Relaxed structures: Hf2CN

In Hf2CN, one C atom in 7 was replaced by B or Si. All runs used one cell of 28 atoms, in which the atoms and the lattice relaxed.

Hf2CN (R3m), relaxed in HSE06:
{"group": "R3m", "cell": {"a": 3.511, "c": 17.074}, "sites": [["C", "3a", 0, 0, 0.1234], ["Hf", "3a", 0, 0, 0.5003], ["Hf", "3a", 0, 0, 0.9991], ["N", "3a", 0, 0, 0.6272]]}

B substituting for C in Hf2CN (R3m), 1 in 7, relaxed in r2SCAN:
{"group": "R3", "cell": {"a": 9.315, "c": 17.093}, "sites": [["B", "3a", 0, 0, 0.8762], ["C", "9b", 0.0453, 0.2356, 0.5438], ["C", "9b", 0.1441, 0.7128, 0.8766], ["Hf", "3a", 0, 0, 0.0056], ["Hf", "3a", 0, 0, 0.4993], ["Hf", "9b", 0.0467, 0.2383, 0.1668], ["Hf", "9b", 0.0475, 0.2369, 0.6676], ["Hf", "9b", 0.1356, 0.7163, 0.4984], ["Hf", "9b", 0.1443, 0.7161, 0.0005], ["N", "3a", 0, 0, 0.3723], ["N", "9b", 0.0465, 0.2401, 0.0403], ["N", "9b", 0.1413, 0.715, 0.3717]]}

B substituting for C in Hf2CN (R3m), 1 in 7, relaxed in PBEsol:
{"group": "R3", "cell": {"a": 9.264, "c": 16.997}, "sites": [["B", "3a", 0, 0, 0.1238], ["C", "9b", 0.0458, 0.8106, 0.7903], ["C", "9b", 0.1432, 0.4311, 0.1228], ["Hf", "3a", 0, 0, 0.5008], ["Hf", "3a", 0, 0, 0.994], ["Hf", "9b", 0.0494, 0.8109, 0.6662], ["Hf", "9b", 0.0497, 0.8022, 0.1684], ["Hf", "9b", 0.1413, 0.4282, 0.5], ["Hf", "9b", 0.1441, 0.4296, 0.9988], ["N", "3a", 0, 0, 0.6276], ["N", "9b", 0.0486, 0.8081, 0.2949], ["N", "9b", 0.14, 0.4266, 0.6264]]}

B substituting for C in Hf2CN (R3m), 1 in 7, relaxed in r2SCAN+D3(BJ)-ATM:
{"group": "R3", "cell": {"a": 9.298, "c": 17.059}, "sites": [["B", "3a", 0, 0, 0.1238], ["C", "9b", 0.0461, 0.8107, 0.7901], ["C", "9b", 0.1431, 0.4311, 0.1228], ["Hf", "3a", 0, 0, 0.5007], ["Hf", "3a", 0, 0, 0.9944], ["Hf", "9b", 0.0495, 0.8109, 0.6662], ["Hf", "9b", 0.0496, 0.8024, 0.1682], ["Hf", "9b", 0.1417, 0.4283, 0.4999], ["Hf", "9b", 0.144, 0.4297, 0.9991], ["N", "3a", 0, 0, 0.6277], ["N", "9b", 0.0483, 0.808, 0.295], ["N", "9b", 0.1398, 0.4266, 0.6264]]}

B substituting for C in Hf2CN (R3m), 1 in 7, relaxed in HSE06:
{"group": "R3", "cell": {"a": 9.324, "c": 17.099}, "sites": [["B", "3a", 0, 0, 0.8762], ["C", "9b", 0.0453, 0.2355, 0.5438], ["C", "9b", 0.1442, 0.7129, 0.8765], ["Hf", "3a", 0, 0, 0.0056], ["Hf", "3a", 0, 0, 0.4993], ["Hf", "9b", 0.0468, 0.2384, 0.1669], ["Hf", "9b", 0.0476, 0.2369, 0.6675], ["Hf", "9b", 0.1355, 0.7163, 0.4985], ["Hf", "9b", 0.1444, 0.7163, 0.0004], ["N", "3a", 0, 0, 0.3722], ["N", "9b", 0.0464, 0.2401, 0.0403], ["N", "9b", 0.1413, 0.715, 0.3716]]}

Si substituting for C in Hf2CN (R3m), 1 in 7, relaxed in r2SCAN:
{"group": "R3", "cell": {"a": 9.386, "c": 17.262}, "sites": [["C", "9b", 0.0441, 0.2325, 0.5446], ["C", "9b", 0.1453, 0.7091, 0.8772], ["Hf", "3a", 0, 0, 0.0215], ["Hf", "3a", 0, 0, 0.4977], ["Hf", "9b", 0.0441, 0.2396, 0.1678], ["Hf", "9b", 0.0473, 0.2346, 0.6673], ["Hf", "9b", 0.1137, 0.7209, 0.4934], ["Hf", "9b", 0.1475, 0.7197, 0], ["N", "3a", 0, 0, 0.3704], ["N", "9b", 0.0426, 0.2415, 0.0416], ["N", "9b", 0.1378, 0.7148, 0.3694], ["Si", "3a", 0, 0, 0.8763]]}

Si substituting for C in Hf2CN (R3m), 1 in 7, relaxed in PBEsol:
{"group": "R3", "cell": {"a": 9.326, "c": 17.182}, "sites": [["C", "9b", 0.042, 0.812, 0.7899], ["C", "9b", 0.1454, 0.4341, 0.1222], ["Hf", "3a", 0, 0, 0.5025], ["Hf", "3a", 0, 0, 0.9768], ["Hf", "9b", 0.0529, 0.814, 0.667], ["Hf", "9b", 0.054, 0.7802, 0.1737], ["Hf", "9b", 0.1368, 0.4265, 0.4989], ["Hf", "9b", 0.1459, 0.4317, 0.9992], ["N", "3a", 0, 0, 0.6295], ["N", "9b", 0.0483, 0.8048, 0.2973], ["N", "9b", 0.1343, 0.4245, 0.6248], ["Si", "3a", 0, 0, 0.1223]]}

Si substituting for C in Hf2CN (R3m), 1 in 7, relaxed in r2SCAN+D3(BJ)-ATM:
{"group": "R3", "cell": {"a": 9.366, "c": 17.228}, "sites": [["C", "9b", 0.0424, 0.812, 0.7895], ["C", "9b", 0.145, 0.4342, 0.1221], ["Hf", "3a", 0, 0, 0.5024], ["Hf", "3a", 0, 0, 0.9784], ["Hf", "9b", 0.0529, 0.8141, 0.6667], ["Hf", "9b", 0.0542, 0.7804, 0.1732], ["Hf", "9b", 0.1378, 0.4271, 0.4988], ["Hf", "9b", 0.1459, 0.4318, 0.9993], ["N", "3a", 0, 0, 0.6297], ["N", "9b", 0.0482, 0.8047, 0.2973], ["N", "9b", 0.1344, 0.425, 0.625], ["Si", "3a", 0, 0, 0.1236]]}

Si substituting for C in Hf2CN (R3m), 1 in 7, relaxed in HSE06:
{"group": "R3", "cell": {"a": 9.394, "c": 17.266}, "sites": [["C", "9b", 0.0441, 0.2324, 0.5446], ["C", "9b", 0.1455, 0.7092, 0.8772], ["Hf", "3a", 0, 0, 0.0215], ["Hf", "3a", 0, 0, 0.4976], ["Hf", "9b", 0.0442, 0.2398, 0.1679], ["Hf", "9b", 0.0477, 0.235, 0.6673], ["Hf", "9b", 0.1133, 0.7209, 0.4936], ["Hf", "9b", 0.1474, 0.7197, 0], ["N", "3a", 0, 0, 0.3702], ["N", "9b", 0.0425, 0.2412, 0.0415], ["N", "9b", 0.1381, 0.7149, 0.3694], ["Si", "3a", 0, 0, 0.876]]}
